Monoclinic Mg4TaNbN6 from first principles

This crystal was modelled from Mg2TaN3 (Cmc21) by replacing 50% of the Ta by Nb in an ordered pattern.

Method
r2SCAN: meta-GGA DFT (our DFT code), gave the structure
HSE06: hybrid DFT (our DFT code), at the r2SCAN geometry
PBEsol: plane-wave DFT (our DFT code), relaxed for itself

Computing times, on virtual CPUs of a shared AMD EPYC server
Method | k-points | One run
r2SCAN (our DFT code) | 5×5×5 | 78 s on 1 CPU
PBEsol (our DFT code) | 5×5×5 | 45 s on 1 CPU
TPSS (Quantum ESPRESSO) | 5×5×5 | not given
OFR2 (VASP) | 5×5×5 | not given
HSE06 (our DFT code) | 4×4×4 | 84 s on 2 CPUs
DD-r2SCANH (our DFT code) | 3×3×3 | 77 s on 1 CPU
RPA@r2SCAN (VASP) | n/a | not given
HSE06+BSE (VASP) | 5×5×5 | not given
One run is the wall time to compute the 12-atom cell from scratch, at fixed geometry with those k-points, plus any analysis of its bands, orbitals and charges, which differs between methods. One run of DD-r2SCANH (our DFT code) leaves out the run for its permittivity. Semilocal runs correct the energies, forces and stresses of HSE06 (our DFT code) for a coarse k-mesh, and a single run's time leaves them out. The time of a method with +BSE in its name includes its semilocal bands and screening, but not the run whose gap it borrows. The RPA's time for a cell covers about twenty starts of its program, on the primitive cell and several k-meshes, which count as one run.

The HSE06 k-mesh is coarse, which can put its gap about 0.05 eV off.

Structure
{"space_group": "Cm (No. 8)", "abc_angstrom": [5.953, 10.126, 5.24], "angles": [90, 90.02, 90], "sites": [["N", "2a", 0.6499, 0, 0.122], ["N", "2a", 0.3482, 0, 0.6242], ["N", "4b", 0.3244, 0.3445, 0.6003], ["N", "4b", 0.1757, 0.156, 0.1008], ["Mg", "4b", 0.3387, 0.3306, 0.0025], ["Mg", "4b", 0.1619, 0.1692, 0.501], ["Nb", "2a", 0.6689, 0, 0.5025], ["Ta", "2a", 0.3319, 0, 0.0013]]}

Mg has 4 N at 2.08 to 2.14 Å; Ta has 4 N at 1.91 to 2.00 Å; Nb has 4 N at 1.90 to 2.01 Å.

Stability
At 0 K, r2SCAN finds no imaginary vibration at the zone centre. The RPA's numerical error is about 5 meV per atom in a crystal with a clear gap and 15 in one without, or at times three times that, so it doesn't resolve smaller differences. In RPA@r2SCAN (VASP), at the r2SCAN geometry, this crystal's formation energy from the elements is −1.112 eV/atom.

Properties
Property | r2SCAN | HSE06 | PBEsol
Band gap (eV) | 3.19 | 3.94 | 2.76
Formation energy (eV/atom) | −1.233 | n/a | −1.086
Volume per atom (Å³) | 13.16 | n/a | 13.08
Mean static permittivity | 9.8 | n/a | 10.5
Bulk modulus (GPa) | n/a | n/a | 115
Harmonic-mean electron mass (m_e) | 0.918 | 0.853 | 0.931

In r2SCAN the gap is indirect; the valence edge is mainly N p; the conduction edge is mainly Nb d and Ta d. Excitons were added by the Bethe-Salpeter equation (HSE06+BSE, in VASP), on PBEsol bands moved rigidly to the gap of HSE06. In tests, such excitons' binding energies lay up to 35% above those of published calculations. The ions are held still. In a polar crystal their screening weakens the real binding, at times severalfold if it is well under 1 eV. The equation's k-mesh and limited bands can put its refractive index 5% off, or 10% near the absorption edge. HSE06's gap is often 1 to 3 eV too narrow in a wide-gap crystal, and about 1 eV in a thin film, which puts the excitons too low by as much, and an index up to 15% too high. In HSE06+BSE, the lowest direct exciton's binding energy is 0.40 eV and the mean refractive index at 589 nm is 2.49. The binding energy counts from the smallest direct gap, and that exciton is dark or weak.